Relaxed structures: Ta4InC2P

One point defect at a time was put into Ta4InC2P: P-on-C antisite; Ta vacancy (site 2 of 2). The perfect cell has 32 atoms. Its lattice was held, and the atoms relaxed.

Ta4InC2P (P-6m2), relaxed in PBEsol (VASP):
{"group": "P-6m2", "cell": {"a": 3.209, "c": 12.855}, "sites": [["C", "2i", "2/3", "1/3", 0.2709], ["In", "1a", 0, 0, 0], ["P", "1d", "1/3", "2/3", 0.5], ["Ta", "2g", 0, 0, 0.3657], ["Ta", "2h", "1/3", "2/3", 0.1841]]}

A neutral P-on-C antisite in Ta4InC2P (P-6m2), 32-atom cell, relaxed in r2SCAN (VASP):
{"group": "P3m1", "cell": {"a": 6.479, "c": 12.86}, "sites": [["C", "1b", "1/3", "2/3", 0.7284], ["C", "3d", 0.3324, 0.1662, 0.7295], ["C", "3d", 0.3331, 0.1666, 0.2718], ["In", "1a", 0, 0, 0.9923], ["In", "3d", 0.5014, 0.0027, 0.9994], ["P", "1b", "1/3", "2/3", 0.2651], ["P", "1c", "2/3", "1/3", 0.5046], ["P", "3d", 0.1661, 0.3322, 0.5015], ["Ta", "1a", 0, 0, 0.3692], ["Ta", "1a", 0, 0, 0.6353], ["Ta", "1c", "2/3", "1/3", 0.185], ["Ta", "1c", "2/3", "1/3", 0.8151], ["Ta", "3d", 0, 0.5, 0.6354], ["Ta", "3d", 0.1516, 0.3033, 0.1786], ["Ta", "3d", 0.1672, 0.3344, 0.8153], ["Ta", "3d", 0.509, 0.018, 0.3701]]}

A neutral P-on-C antisite in Ta4InC2P (P-6m2), 32-atom cell, relaxed in PBEsol (VASP):
{"group": "P3m1", "cell": {"a": 6.418, "c": 12.855}, "sites": [["C", "1a", 0, 0, 0.729], ["C", "3d", 0.0001, 0.5001, 0.2713], ["C", "3d", 0.5003, 0.0007, 0.73], ["In", "1c", "2/3", "1/3", 0.9923], ["In", "3d", 0.1678, 0.3355, 0.9993], ["P", "1a", 0, 0, 0.2647], ["P", "1b", "1/3", "2/3", 0.5047], ["P", "3d", 0.3345, 0.1673, 0.5015], ["Ta", "1b", "1/3", "2/3", 0.1837], ["Ta", "1b", "1/3", "2/3", 0.8164], ["Ta", "1c", "2/3", "1/3", 0.368], ["Ta", "1c", "2/3", "1/3", 0.6358], ["Ta", "3d", 0.1664, 0.3329, 0.6361], ["Ta", "3d", 0.1755, 0.351, 0.3698], ["Ta", "3d", 0.3323, 0.1662, 0.8164], ["Ta", "3d", 0.363, 0.1815, 0.1774]]}

A neutral Ta vacancy (site 2 of 2) in Ta4InC2P (P-6m2), 32-atom cell, relaxed in r2SCAN (VASP):
{"group": "P3m1", "cell": {"a": 6.479, "c": 12.86}, "sites": [["C", "1c", "2/3", "1/3", 0.2682], ["C", "1c", "2/3", "1/3", 0.7275], ["C", "3d", 0.1665, 0.3331, 0.7288], ["C", "3d", 0.1673, 0.3345, 0.2702], ["In", "1b", "1/3", "2/3", 0.001], ["In", "3d", 0.3251, 0.1625, 0.005], ["P", "1a", 0, 0, 0.4982], ["P", "3d", 0.5012, 0.0024, 0.4999], ["Ta", "1a", 0, 0, 0.8152], ["Ta", "1b", "1/3", "2/3", 0.3731], ["Ta", "1b", "1/3", "2/3", 0.6321], ["Ta", "3d", 0.0082, 0.5041, 0.1878], ["Ta", "3d", 0.3234, 0.1617, 0.3617], ["Ta", "3d", 0.3346, 0.1673, 0.6321], ["Ta", "3d", 0.501, 0.0021, 0.8147]]}

A neutral Ta vacancy (site 2 of 2) in Ta4InC2P (P-6m2), 32-atom cell, relaxed in PBEsol (VASP):
{"group": "P3m1", "cell": {"a": 6.418, "c": 12.855}, "sites": [["C", "1c", "2/3", "1/3", 0.2681], ["C", "1c", "2/3", "1/3", 0.7281], ["C", "3d", 0.1663, 0.3326, 0.2692], ["C", "3d", 0.1666, 0.3333, 0.729], ["In", "1b", "1/3", "2/3", 0.0011], ["In", "3d", 0.3249, 0.1625, 0.0052], ["P", "1a", 0, 0, 0.4983], ["P", "3d", 0.5013, 0.0027, 0.4996], ["Ta", "1a", 0, 0, 0.816], ["Ta", "1b", "1/3", "2/3", 0.3718], ["Ta", "1b", "1/3", "2/3", 0.6324], ["Ta", "3d", 0.0077, 0.5039, 0.187], ["Ta", "3d", 0.3248, 0.1624, 0.3615], ["Ta", "3d", 0.3341, 0.167, 0.6328], ["Ta", "3d", 0.5008, 0.0015, 0.8155]]}
